ScHf2V (Pmm2)

The starting structure is that of HfZr (P-6m2), with Zr replaced by equal parts of Sc and V in one ordered arrangement.

PBE: plane-wave DFT, gave the structure
PET-OMat-S: machine-learned potential, relaxed for itself
r2SCAN: meta-GGA DFT, at the PBE geometry

Computing times, on virtual CPUs of a shared Intel Xeon (Granite Rapids) server
Method | k-points | One run
PBE | 12×8×7 | 3.2 min on 2 CPUs
r2SCAN | 12×8×7 | 4.2 min on 2 CPUs
PET-OMat-S | n/a | under 1 s on 1 CPU
One run is the wall time to compute the 4-atom cell from scratch, at fixed geometry with those k-points, plus any analysis of its bands, orbitals and charges, which differs between methods.

A machine-learned potential finds that this structure, once disturbed, distorts and gains at least 40 meV per atom. The density of states is a broadened average over interpolated bands, and can be 20% or more from the value at the Fermi level itself. The Fermi velocity is from interpolated bands, which at times puts it 10 to 20% too low. Bulk ScHf2V was computed with parallel spins. At its relaxed geometry under PBE, the lower of two antiparallel starts ends about 20 meV per magnetic atom higher, and no other order was tried.

The crystal is orthorhombic (Pmm2). Its primitive cell in extended XYZ format, in Å:
4
Lattice="3.2152 0 0 0 4.7841 0 0 0 5.38" pbc="T T T"
Sc 1.608 0 2.72
V 0 0 0.021
Hf 1.608 2.392 0.792
Hf 0 2.392 3.641

Formation energy (eV/atom): PBE gives 0.197, PET-OMat-S gives 0.221
Spin moment per atom (μB): PBE gives 0.24, r2SCAN gives 0.42
Volume per atom (Å³): PBE gives 20.69, PET-OMat-S gives 20.63
Bulk modulus (GPa): PET-OMat-S gives 78
Density of states at E_F (states/eV per atom): PBE gives 1.10, r2SCAN gives 0.83
Mean Fermi velocity (10⁵ m/s): PBE gives 2.3, r2SCAN gives 2.8

It has no band gap in PBE, and the states at the Fermi level are mainly V d and Hf d.

At 0 K, PET-OMat-S finds it unstable, with imaginary vibration in a supercell of 64 atoms (down to 84i cm⁻¹). In PBE it is unstable against its elements.